Relaxed structures: AgAuSn

Films of AgAuSn with (110) faces were cut to different thicknesses. Each has the bulk's composition, and bare surfaces. The in-plane lattice was held at the bulk's, and all atoms relaxed.

The (110) surface of AgAuSn (F-43m), 6.8 Å film, relaxed in r2SCAN:
9
Lattice="6.4477 0 0 0 4.5592 0 0 0 17.5203" pbc="T T F"
Sn 0.013 2.28 6.363
Au 4.889 0 6.515
Ag 3.347 2.28 6.795
Sn 3.074 0 8.76
Ag 6.424 0 8.76
Au 1.406 2.28 8.76
Ag 3.347 2.28 10.726
Au 4.889 0 11.005
Sn 0.013 2.28 11.157

The (110) surface of AgAuSn (F-43m), 6.8 Å film, relaxed in PBEsol:
9
Lattice="6.3927 0 0 0 4.5203 0 0 0 17.5203" pbc="T T F"
Sn 0.024 2.26 6.413
Au 4.835 0 6.512
Ag 3.285 2.26 6.747
Sn 3.091 0 8.76
Ag 6.362 0 8.76
Au 1.428 2.26 8.76
Ag 3.285 2.26 10.773
Au 4.835 0 11.009
Sn 0.024 2.26 11.108

The (110) surface of AgAuSn (F-43m), 9.0 Å film, relaxed in r2SCAN:
12
Lattice="6.4477 0 0 0 4.5592 0 0 0 19.7805" pbc="T T F"
Sn 6.442 2.28 6.303
Au 5.022 0 6.515
Ag 3.504 2.28 6.877
Au 1.382 2.28 8.627
Sn 3.117 0 8.745
Ag 6.322 0 8.982
Ag 3.098 2.28 10.798
Sn 6.341 2.28 11.035
Au 4.606 0 11.154
Ag 0.281 0 12.903
Au 1.798 2.28 13.265
Sn 3.219 0 13.477

The (110) surface of AgAuSn (F-43m), 9.0 Å film, relaxed in PBEsol:
12
Lattice="6.3927 0 0 0 4.5203 0 0 0 19.7805" pbc="T T F"
Sn 0 2.26 6.338
Au 4.97 0 6.515
Ag 3.473 2.26 6.905
Sn 3.096 0 8.749
Au 1.378 2.26 8.651
Ag 6.261 0 8.962
Ag 3.065 2.26 10.818
Sn 6.292 2.26 11.032
Au 4.575 0 11.13
Ag 0.276 0 12.875
Au 1.774 2.26 13.266
Sn 3.197 0 13.442

The (110) surface of AgAuSn (F-43m), 11.3 Å film, relaxed in r2SCAN:
15
Lattice="6.4477 0 0 0 4.5592 0 0 0 22.0406" pbc="T T F"
Sn 0.117 2.28 6.252
Au 5.111 0 6.521
Ag 3.588 2.28 6.86
Sn 3.104 0 8.625
Au 1.461 2.28 8.649
Ag 6.388 0 9.016
Au 4.474 0 11.02
Ag 2.926 2.28 11.02
Sn 6.256 2.28 11.02
Ag 6.388 0 13.025
Sn 3.104 0 13.415
Au 1.461 2.28 13.391
Ag 3.588 2.28 15.18
Au 5.111 0 15.519
Sn 0.117 2.28 15.789

The (110) surface of AgAuSn (F-43m), 11.3 Å film, relaxed in PBEsol:
15
Lattice="6.3927 0 0 0 4.5203 0 0 0 22.0406" pbc="T T F"
Sn 0.102 2.26 6.325
Au 5.024 0 6.512
Ag 3.502 2.26 6.842
Sn 3.105 0 8.657
Au 1.466 2.26 8.692
Ag 6.324 0 8.962
Au 4.502 0 11.02
Ag 2.954 2.26 11.02
Sn 6.238 2.26 11.02
Ag 6.324 0 13.078
Au 1.466 2.26 13.349
Sn 3.105 0 13.383
Ag 3.502 2.26 15.198
Au 5.024 0 15.528
Sn 0.102 2.26 15.716

The (110) surface of AgAuSn (F-43m), 13.6 Å film, relaxed in r2SCAN:
18
Lattice="6.4477 0 0 0 4.5592 0 0 0 24.3008" pbc="T T F"
Sn 0.114 2.28 6.243
Au 5.132 0 6.54
Ag 3.643 2.28 6.937
Au 1.469 2.28 8.616
Sn 3.137 0 8.697
Ag 6.423 0 9.01
Ag 3.04 2.28 10.92
Sn 6.267 2.28 10.948
Au 4.626 0 11.106
Au 1.402 2.28 13.195
Sn 3.044 0 13.352
Ag 6.264 0 13.381
Ag 3.199 2.28 15.291
Sn 6.361 2.28 15.604
Au 4.693 0 15.685
Ag 0.42 0 17.364
Au 1.908 2.28 17.761
Sn 3.338 0 18.058

The (110) surface of AgAuSn (F-43m), 13.6 Å film, relaxed in PBEsol:
18
Lattice="6.3927 0 0 0 4.5203 0 0 0 24.3008" pbc="T T F"
Sn 0.097 2.26 6.326
Au 5.043 0 6.561
Ag 3.541 2.26 6.905
Sn 3.137 0 8.732
Au 1.471 2.26 8.67
Ag 6.356 0 8.986
Ag 3.051 2.26 10.934
Sn 6.241 2.26 10.962
Au 4.626 0 11.115
Au 1.43 2.26 13.186
Sn 3.044 0 13.339
Ag 6.248 0 13.367
Ag 3.159 2.26 15.315
Au 4.667 0 15.63
Sn 6.333 2.26 15.569
Ag 0.344 0 17.396
Au 1.846 2.26 17.74
Sn 3.293 0 17.975
